Relaxed structures: Co4Ga3Sn

A uniaxial stress strained Co4Ga3Sn along [100]. Positive strain is tensile. Indices refer to the conventional cell of the ordered crystal (P4/mmm). The atoms and the rest of the lattice relaxed, so that the only stress is the imposed one.

Co4Ga3Sn (P4/mmm), relaxed in r2SCAN (VASP):
{"group": "P4/mmm", "cell": {"a": 2.859, "c": 12.099}, "sites": [["Co", "2g", 0, 0, 0.1168], ["Co", "2g", 0, 0, 0.3532], ["Ga", "1c", 0.5, 0.5, 0], ["Ga", "2h", 0.5, 0.5, 0.236], ["Sn", "1d", 0.5, 0.5, 0.5]]}

Co4Ga3Sn (P4/mmm), -1.5% uniaxial strain along [100], relaxed in r2SCAN (VASP):
{"group": "Pmmm", "cell": {"a": 2.816, "b": 2.867, "c": 12.176}, "sites": [["Co", "2q", 0, 0, 0.1168], ["Co", "2q", 0, 0, 0.3534], ["Ga", "1f", 0.5, 0.5, 0], ["Ga", "2t", 0.5, 0.5, 0.2359], ["Sn", "1h", 0.5, 0.5, 0.5]]}

Co4Ga3Sn (P4/mmm), -1.5% uniaxial strain along [100], relaxed in PBEsol (VASP):
{"group": "Pmmm", "cell": {"a": 2.817, "b": 2.874, "c": 12.082}, "sites": [["Co", "2q", 0, 0, 0.1171], ["Co", "2q", 0, 0, 0.3538], ["Ga", "1f", 0.5, 0.5, 0], ["Ga", "2t", 0.5, 0.5, 0.2363], ["Sn", "1h", 0.5, 0.5, 0.5]]}

Co4Ga3Sn (P4/mmm), -0.75% uniaxial strain along [100], relaxed in r2SCAN (VASP):
{"group": "Pmmm", "cell": {"a": 2.838, "b": 2.863, "c": 12.138}, "sites": [["Co", "2q", 0, 0, 0.1168], ["Co", "2q", 0, 0, 0.3533], ["Ga", "1f", 0.5, 0.5, 0], ["Ga", "2t", 0.5, 0.5, 0.2359], ["Sn", "1h", 0.5, 0.5, 0.5]]}

Co4Ga3Sn (P4/mmm), -0.75% uniaxial strain along [100], relaxed in PBEsol (VASP):
{"group": "Pmmm", "cell": {"a": 2.839, "b": 2.867, "c": 12.051}, "sites": [["Co", "2q", 0, 0, 0.1171], ["Co", "2q", 0, 0, 0.3538], ["Ga", "1f", 0.5, 0.5, 0], ["Ga", "2t", 0.5, 0.5, 0.2364], ["Sn", "1h", 0.5, 0.5, 0.5]]}

Co4Ga3Sn (P4/mmm), +0.75% uniaxial strain along [100], relaxed in r2SCAN (VASP):
{"group": "Pmmm", "cell": {"a": 2.855, "b": 2.881, "c": 12.06}, "sites": [["Co", "2q", 0, 0, 0.1168], ["Co", "2q", 0, 0, 0.3531], ["Ga", "1f", 0.5, 0.5, 0], ["Ga", "2t", 0.5, 0.5, 0.236], ["Sn", "1h", 0.5, 0.5, 0.5]]}

Co4Ga3Sn (P4/mmm), +0.75% uniaxial strain along [100], relaxed in PBEsol (VASP):
{"group": "Pmmm", "cell": {"a": 2.854, "b": 2.882, "c": 11.98}, "sites": [["Co", "2q", 0, 0, 0.1171], ["Co", "2q", 0, 0, 0.3537], ["Ga", "1f", 0.5, 0.5, 0], ["Ga", "2t", 0.5, 0.5, 0.2364], ["Sn", "1h", 0.5, 0.5, 0.5]]}

Co4Ga3Sn (P4/mmm), +1.5% uniaxial strain along [100], relaxed in r2SCAN (VASP):
{"group": "Pmmm", "cell": {"a": 2.85, "b": 2.902, "c": 12.019}, "sites": [["Co", "2q", 0, 0, 0.1168], ["Co", "2q", 0, 0, 0.353], ["Ga", "1f", 0.5, 0.5, 0], ["Ga", "2t", 0.5, 0.5, 0.2361], ["Sn", "1h", 0.5, 0.5, 0.5]]}

Co4Ga3Sn (P4/mmm), +1.5% uniaxial strain along [100], relaxed in PBEsol (VASP):
{"group": "Pmmm", "cell": {"a": 2.848, "b": 2.903, "c": 11.938}, "sites": [["Co", "2q", 0, 0, 0.1171], ["Co", "2q", 0, 0, 0.3536], ["Ga", "1f", 0.5, 0.5, 0], ["Ga", "2t", 0.5, 0.5, 0.2364], ["Sn", "1h", 0.5, 0.5, 0.5]]}

Co4Ga3Sn (P4/mmm), +1.5% uniaxial strain along [100], other dimensions held, relaxed in r2SCAN (VASP):
{"group": "Pmmm", "cell": {"a": 2.859, "b": 2.902, "c": 12.1}, "sites": [["Co", "2q", 0, 0, 0.1167], ["Co", "2q", 0, 0, 0.3527], ["Ga", "1f", 0.5, 0.5, 0], ["Ga", "2t", 0.5, 0.5, 0.2359], ["Sn", "1h", 0.5, 0.5, 0.5]]}

Co4Ga3Sn (P4/mmm), +1.5% uniaxial strain along [100], other dimensions held, relaxed in PBEsol (VASP):
{"group": "Pmmm", "cell": {"a": 2.86, "b": 2.903, "c": 12.018}, "sites": [["Co", "2q", 0, 0, 0.117], ["Co", "2q", 0, 0, 0.3534], ["Ga", "1f", 0.5, 0.5, 0], ["Ga", "2t", 0.5, 0.5, 0.2363], ["Sn", "1h", 0.5, 0.5, 0.5]]}
